Crystal record: In5AlN5P (P3m1)

This crystal was derived from Ga5AlN5P (P3m1; itself made from GaN by substitution) by replacing Ga by In.

Method
We optimised the atoms and lattice with plane-wave PBEsol in VASP, keeping the symmetry. For comparison we relaxed it with the machine-learned potential MACE-MPA-0 and LDA (GPAW).

Computing times, on virtual CPUs of a shared server
Method | k-points | One run
PBEsol (VASP) | 8×8×2 | not given
LDA (GPAW) | 8×8×2 | 2.9 min on 4 CPUs
r2SCAN (VASP) | 8×8×2 | not given
HSE03 (VASP) | 5×5×1 | not given
MACE-MPA-0 | n/a | under 1 s on 1 CPU
One run is the wall time to compute the 12-atom cell from scratch, at fixed geometry with those k-points, plus any analysis of its bands, orbitals and charges, which differs between methods.

The formation energy's elemental references include orthorhombic P.

Structure
The crystal is trigonal, P3m1 (No. 156), with a = 3.535 Å, c = 17.725 Å. Its sites are N 1b (1/3, 2/3, 0.2805), 1a (0, 0, 0.1478), 1b (1/3, 2/3, 0.6037), 1a (0, 0, 0.4419), 1b (1/3, 2/3, 0.9835); Al 1b (1/3, 2/3, 0.1750); P 1a (0, 0, 0.7874); In 1a (0, 0, 0.3194), 1b (1/3, 2/3, 0.4806), 1a (0, 0, 0.6424), 1b (1/3, 2/3, 0.8632), 1a (0, 0, 0.0246). Al has 4 N at 1.87 to 2.10 Å.

Properties
Property | Method and value
Formation energy (eV/atom) | PBEsol gives −0.142, MACE-MPA-0 gives −0.115, LDA gives −0.274
Volume per atom (Å³) | PBEsol gives 15.98, MACE-MPA-0 gives 16.50, LDA gives 15.47
Bulk modulus (GPa) | MACE-MPA-0 gives 109

It has no band gap in PBEsol. Local-orbital LDA in the program SIESTA disagrees on the formation energy, giving −0.405 eV/atom.

Stability
At 0 K, MACE-MPA-0 finds no imaginary vibration in a supercell of 48 atoms.